Monoclinic ZrTi3V2C6 from first principles

The starting structure is that of TiVC2 (R-3m), with 1/3 of the V replaced by Zr in one ordered arrangement.

Structure relaxed by r2SCAN in our DFT code. Also run on that structure: the hybrid HSE06 (our DFT code). Relaxed separately: PBEsol (our DFT code).

Computing times, on virtual CPUs of a shared AMD EPYC server
Method | k-points | One run
r2SCAN (our DFT code) | 11×11×4 | 1.7 min on 1 CPU
r2SCAN (VASP) | 11×11×4 | not given
PBEsol (our DFT code) | 11×11×4 | 55 s on 1 CPU
r2SCAN+D3(BJ)-ATM+SOC (our DFT code) | 11×11×4 | 87 s on 4 CPUs
HSE06 (our DFT code) | 10×10×4 | 49 s on 8 CPUs
One run is the wall time to compute the 12-atom cell from scratch, at fixed geometry with those k-points, plus any analysis of its bands, orbitals and charges, which differs between methods.

The formation energy's elemental references include diamond-cubic C. HSE06 tends to make a metal's bands too wide and its moments too large, so a GGA is often nearer to measurement. The density of states is a broadened average over interpolated bands, and can be 20% or more from the value at the Fermi level itself.

The crystal is monoclinic (C2/m). Its primitive cell in extended XYZ format, in Å:
12
Lattice="5.0851 -1.5326 0.0038 5.0851 1.5326 0.0038 -3.7015 0 7.8571" pbc="T T T"
C -0.072 0 7.12
C 7.364 0 5.804
C 4.661 0 4.556
C 1.808 0 3.309
C -0.896 0 2.061
C 6.54 0 0.744
Ti 3.69 0 6.484
Ti -1.851 0 3.929
Ti 2.779 0 1.38
V 0.919 0 5.182
V 5.55 0 2.683
Zr 0 0 0

At 0 K, PBEsol finds no imaginary vibration at the zone centre.

Property | Method and value
Formation energy (eV/atom) | r2SCAN gives −0.834, PBEsol gives −0.739
Volume per atom (Å³) | r2SCAN gives 10.21, PBEsol gives 9.97
Bulk modulus (GPa) | PBEsol gives 274
Density of states within 0.4 eV of E_F (states/eV per atom) | r2SCAN gives 0.35, HSE06 gives 0.27, PBEsol gives 0.36
Shear modulus (GPa) | PBEsol gives 191
Debye temperature from elasticity (K) | PBEsol gives 888

It has no band gap in r2SCAN, and the states at the Fermi level are mainly V d and Ti d. It has none in HSE06 either.